Relaxed structures: Pd3Cu3Sn2

In Pd3Cu3Sn2, every Cu atom was replaced by Ni, Ag or Au. Each began in the structure of Pd3Cu3Sn2, and the atoms and the lattice relaxed within its symmetry.

Pd3Cu3Sn2 (Pmm2), relaxed in PBEsol (VASP):
{"group": "Pmm2", "cell": {"a": 4.48, "b": 5.683, "c": 4.664}, "sites": [["Cu", "1c", 0.5, 0, 0.3204], ["Cu", "2g", 0, 0.2395, 0.1704], ["Pd", "1b", 0, 0.5, 0.6613], ["Pd", "2h", 0.5, 0.2442, 0.839], ["Sn", "1a", 0, 0, 0.6725], ["Sn", "1d", 0.5, 0.5, 0.3269]]}

Pd3Cu3Sn2 (Pmm2), relaxed in PBE (CP2K):
{"group": "Pmm2", "cell": {"a": 4.581, "b": 5.833, "c": 4.77}, "sites": [["Cu", "1c", 0.5, 0, 0.3169], ["Cu", "2g", 0, 0.2393, 0.1693], ["Pd", "1b", 0, 0.5, 0.6643], ["Pd", "2h", 0.5, 0.2438, 0.8404], ["Sn", "1a", 0, 0, 0.671], ["Sn", "1d", 0.5, 0.5, 0.3283]]}

Pd3Ag3Sn2 (Pmm2), relaxed in PBEsol (VASP):
{"group": "Pmm2", "cell": {"a": 4.652, "b": 5.816, "c": 4.951}, "sites": [["Ag", "1c", 0.5, 0, 0.3238], ["Ag", "2g", 0, 0.2534, 0.1642], ["Pd", "1b", 0, 0.5, 0.6585], ["Pd", "2h", 0.5, 0.25, 0.8303], ["Sn", "1a", 0, 0, 0.6861], ["Sn", "1d", 0.5, 0.5, 0.3427]]}

Pd3Ag3Sn2 (Pmm2), relaxed in PBE (CP2K):
{"group": "Pmm2", "cell": {"a": 4.76, "b": 5.959, "c": 5.084}, "sites": [["Ag", "1c", 0.5, 0, 0.32], ["Ag", "2g", 0, 0.2541, 0.1633], ["Pd", "1b", 0, 0.5, 0.6603], ["Pd", "2h", 0.5, 0.25, 0.8309], ["Sn", "1a", 0, 0, 0.6855], ["Sn", "1d", 0.5, 0.5, 0.3459]]}

Pd3Au3Sn2 (Pmm2), relaxed in PBE (CP2K):
{"group": "Pmm2", "cell": {"a": 4.739, "b": 6.032, "c": 5.077}, "sites": [["Au", "1c", 0.5, 0, 0.322], ["Au", "2g", 0, 0.2568, 0.1618], ["Pd", "1b", 0, 0.5, 0.6665], ["Pd", "2h", 0.5, 0.2481, 0.8289], ["Sn", "1a", 0, 0, 0.6836], ["Sn", "1d", 0.5, 0.5, 0.3464]]}

Pd3Au3Sn2 (Pmm2), held on the lattice of Pd3Cu3Sn2, relaxed in PBEsol (VASP):
{"group": "Pmm2", "cell": {"a": 4.481, "b": 5.683, "c": 4.664}, "sites": [["Au", "1c", 0.5, 0, 0.325], ["Au", "2g", 0, 0.254, 0.1699], ["Pd", "1b", 0, 0.5, 0.6693], ["Pd", "2h", 0.5, 0.2508, 0.8244], ["Sn", "1a", 0, 0, 0.6839], ["Sn", "1d", 0.5, 0.5, 0.3331]]}

Pd3Au3Sn2 (Pmm2), held on the lattice of Pd3Cu3Sn2, relaxed in PBE (CP2K):
{"group": "Pmm2", "cell": {"a": 4.581, "b": 5.835, "c": 4.771}, "sites": [["Au", "1c", 0.5, 0, 0.3224], ["Au", "2g", 0, 0.2544, 0.1702], ["Pd", "1b", 0, 0.5, 0.6714], ["Pd", "2h", 0.5, 0.2502, 0.8244], ["Sn", "1a", 0, 0, 0.6843], ["Sn", "1d", 0.5, 0.5, 0.333]]}
